Crystal record: KRbSnI6 (Pc)

KRbSnI6 was modelled from K2SnCl6 (Fm-3m) by replacing Cl by I, then relaxing it anew from a structure of space group P21/c, then replacing 50% of the K by Rb in an ordered pattern.

We optimised the atoms and lattice with plane-wave r2SCAN in VASP, keeping the symmetry. We then ran the hybrid HSE06@PBE (GPAW) on the result.

Computing times, on virtual CPUs of a shared Intel Xeon server
Method | k-points | One run
r2SCAN (VASP) | 3×3×2 | not given
r2SCAN (GPAW) | 3×3×2 | 29 min on 8 CPUs
rSCAN (GPAW) | 3×3×2 | 39 min on 8 CPUs
HSE06@PBE (GPAW) | 2×2×1 | 2.6 min on 6 CPUs
One run is the wall time to compute the 18-atom cell from scratch, at fixed geometry with those k-points, plus any analysis of its bands, orbitals and charges, which differs between methods.

Spin-orbit coupling is left out of the properties listed below, though the crystal holds I. The formation energy's elemental references include the I2 molecule.

The crystal is monoclinic (Pc). Its primitive cell in fractional coordinates:
a, b, c = 8.126, 8.356, 14.091 Å; α, β, γ = 90°, 124.71°, 90°
I 0.7758 0.7136 0.9686
I 0.6765 0.2024 0.9623
I 0.7758 0.7864 0.4686
I 0.2278 0.2126 0.5289
I 0.6765 0.2976 0.4623
I 0.3306 0.6913 0.5408
I 0.8238 0.0046 0.7555
I 0.3306 0.8087 0.0408
I 0.1667 0.0034 0.2436
I 0.2278 0.2874 0.0289
I 0.1667 0.4966 0.7436
I 0.8238 0.4954 0.2555
K 0.7258 0.4263 0.7484
K 0.7258 0.0737 0.2484
Rb 0.2729 0.5674 0.2518
Rb 0.2729 0.9326 0.7518
Sn 0.0001 0.4975 0.5002
Sn 0.0001 0.0025 0.0002

At 0 K, the machine-learned potential MACE-MPA-0 finds no imaginary vibration in a supercell of 72 atoms.

Band gap (eV): r2SCAN gives 1.08, HSE06@PBE gives 1.51
Formation energy (eV/atom): r2SCAN gives −1.163
Volume per atom (Å³): r2SCAN gives 43.69
Harmonic-mean electron mass (m_e): r2SCAN gives 0.640

In r2SCAN the gap is direct in this ordered cell; the valence edge is mainly I p; the conduction edge is mainly I p and Sn s. Local-orbital PBEsol+D3(BJ) in the program SIESTA disagrees on the harmonic-mean electron mass, giving 0.280 m_e.